Li2Gd3Au7Sn2 (Pnnm)

The starting structure is that of Ca3Au9Ge2 (Pnnm), with Ca replaced by Gd, the Au on one of its sites replaced by Li, and Ge replaced by Sn.

Method
VASP relaxed the atoms and the lattice in PBE+U, with PBE PAW potentials (Li_sv, Sn_d, Gd, Au), a 520 eV cutoff, Gaussian smearing of 0.1 eV, U = 6 eV on Gd f and 3×2×6 k-points along the computed cell's own vectors. The spins are collinear and spin–orbit coupling is left out, so no moment has an orbital part. An atom's moment is the part within a sphere round it, so the atoms' moments needn't add up to the cell's. In a test, a search of spin orders like the one below ended with antiparallel spins for three in four known antiferromagnets, and with parallel ones for seven in eight ferromagnets.

Computing times, on virtual CPUs of a shared Intel Xeon server
Method | k-points | Work | Runs | Total CPU time
PBE+U (VASP) | 3×2×6 | 1 cell of 28 atoms, relaxed | 5 | 34 h
A total includes any relaxation, mostly from another method's geometry, and further runs for band edges, spin states, other properties or references, whose cells and meshes can differ.

The PBE+U formation energy is against the pure elements, each relaxed by the same method, and has no fitted corrections. In a test on known compounds, such values lay typically 0.05 eV per atom from measured enthalpies, and over 0.18 in one case of ten. It doesn't show whether the crystal is stable against other compounds.

Structure
The crystal is orthorhombic (Pnnm). Its 28-atom cell in fractional coordinates:
a, b, c = 9.315, 14.029, 4.554 Å; α, β, γ = 90°, 90°, 90°
Li 0.6632 0.1903 0
Li 0.3368 0.8097 0
Li 0.8368 0.6903 0.5
Li 0.1632 0.3097 0.5
Sn 0.3759 0.1828 0
Sn 0.6241 0.8172 0
Sn 0.1241 0.6828 0.5
Sn 0.8759 0.3172 0.5
Gd 0.0014 0.1663 0
Gd 0.9986 0.8337 0
Gd 0.4986 0.6663 0.5
Gd 0.5014 0.3337 0.5
Gd 0 0.5 0
Gd 0.5 0 0.5
Au 0.2507 0.9914 0
Au 0.7493 0.0087 0
Au 0.2493 0.4914 0.5
Au 0.7507 0.5087 0.5
Au 0.266 0.3681 0
Au 0.734 0.6319 0
Au 0.234 0.8681 0.5
Au 0.766 0.1319 0.5
Au 0.2764 0.6287 0
Au 0.7236 0.3713 0
Au 0.2236 0.1287 0.5
Au 0.7764 0.8713 0.5
Au 0 0 0.5
Au 0.5 0.5 0

Spin moments in μB, in the same order of atoms:
PBE+U: 0.00 0.00 0.00 0.00 −0.02 −0.02 −0.02 −0.02 6.94 6.94 6.94 6.94 6.94 6.94 −0.01 −0.01 −0.01 −0.01 0.00 0.00 0.00 0.00 0.00 0.00 0.00 0.00 0.00 0.00

Results
Net spin moment of the 28-atom cell: PBE+U gives 43.80 μB
Formation energy: PBE+U gives −0.584 eV/atom
Volume: PBE+U gives 21.26 Å³ per atom

In PBE+U the state given has parallel spins, and no gap or one of under 0.1 eV. Its spins started with sizes of 7 μB on Gd. The crystal was first relaxed from a start with parallel spins, and two other patterns of signs were then tried at that geometry. The first state is the one given. The nearest other had antiparallel spins that cancel, and lay 5 meV per atom of Gd above it. So small a difference leaves the true order open. The relaxation kept the symmetry of the atoms and their starting spins. Any distortions of under 0.02 Å were then averaged out.